Relaxed structures: HfSiC2

Films of HfSiC2 with (11-20) faces were cut to different thicknesses. Each has the bulk's composition, and bare surfaces. Indices refer to the conventional cell of the ordered crystal (R3m). The in-plane lattice was held at the bulk's, and all atoms relaxed.

The (11-20) surface of HfSiC2 (R3m), 9.9 Å film, relaxed in PBEsol (GPAW):
24
Lattice="5.888 0.0008 0 -1.8349 5.3882 0 0 0 21.2214" pbc="T T F"
Hf 1.218 3.354 6.317
C 3.252 0.069 6.402
Si 4.756 0.873 7.026
C -0.673 2.688 6.962
Hf 1.922 0.63 7.992
C 2.248 2.74 8.013
Si 3.992 3.376 8.261
C 3.9 5.318 8.295
Hf 0.944 3.283 9.672
C 2.942 0.018 9.777
Si 4.756 0.646 9.847
C 4.714 2.606 9.864
C 2.025 2.712 11.444
Si 3.839 3.34 11.375
C 3.797 5.3 11.358
Hf 1.862 0.589 11.549
C 4.818 2.624 12.927
Si 4.909 0.682 12.96
C 3.165 0.046 13.208
Hf 1.004 3.324 13.229
Si 3.838 3.567 14.196
C -1.591 5.383 14.259
C 2.335 2.763 14.819
Hf 2.135 0.659 14.904
